Crystal record: Pb2CdSnS4 (Pmm2)

The starting structure is that of PbS (Pmmn), with 1/4 of the Pb replaced by Sn and 1/4 of the Pb replaced by Cd in one ordered arrangement.

Method
The geometry is from r2SCAN (VASP, 450 eV cutoff) under symmetry constraints. Single-point runs followed with the hybrid HSE06 (VASP). Values from PBEsol (VASP) and the machine-learned potential SevenNet-0 follow a separate relaxation.

Computing times, on virtual CPUs of a shared Intel Xeon server
Method | k-points | One run
r2SCAN (VASP) | 9×6×4 | 3.7 min on 4 CPUs
PBEsol (VASP) | 9×6×4 | 3.6 min on 1 CPU
SCAN (VASP) | 9×6×4 | 3.5 min on 4 CPUs
TASK (VASP) | 9×6×4 | 20 min on 1 CPU
HSE06 (VASP) | 8×6×4 | 20 min on 16 CPUs
SevenNet-0 | n/a | under 1 s on 1 CPU
One run is the wall time to compute the 8-atom cell from scratch, at fixed geometry with those k-points, plus any analysis of its bands, orbitals and charges, which differs between methods. HSE06 (VASP) takes its exact exchange from every second k-point along each axis.

Spin-orbit coupling is left out of the properties listed below, though the crystal holds Pb. The formation energy's elemental references include the S8 molecule. Optical values are for the mean permittivity over polarisations, from direct transitions, broadened by 0.1 eV or more, and lack excitons, local fields and phonons. They have a k-mesh of their own (14×10×6), which can leave them a few per cent off. In tests on known crystals, the index and extinction at 193 nm were typically 0.1 off, and at times 0.6.

Structure
The crystal is orthorhombic (Pmm2). Its primitive cell in POSCAR format:
Pb2CdSnS4
1.0
4.0726 0 0
0 5.8552 0
0 0 8.2311
S Cd Sn Pb
4 1 1 2
Direct
0.5 0 0.3844
0 0.5 0.1517
0.5 0 0.8711
0 0.5 0.6053
0.5 0.5 0.3736
0 0 0.6154
0 0 0.128
0.5 0.5 0.8704

Cd has 6 S at 2.74 to 2.93 Å; Sn has 6 S at 2.79 to 2.93 Å; Pb has 6 S at 2.93 to 3.08 Å.

Properties
Property | r2SCAN | HSE06 | PBEsol | SevenNet-0
Band gap (eV) | 0.00 | 0.15 | 0.00 | n/a
Formation energy (eV/atom) | −0.593 | n/a | −0.504 | −0.493
Volume per atom (Å³) | 24.53 | n/a | 23.68 | 24.94
Reflectance at 589 nm (%) | 43.4 | n/a | 46.9 | n/a
Refractive index at 589 nm | 4.26 | n/a | 4.37 | n/a
Extinction coefficient at 193 nm | 1.71 | n/a | 1.73 | n/a

It has no band gap in r2SCAN.

Stability
At 0 K, SevenNet-0 finds it unstable, with imaginary vibration at the zone centre (down to 93i cm⁻¹).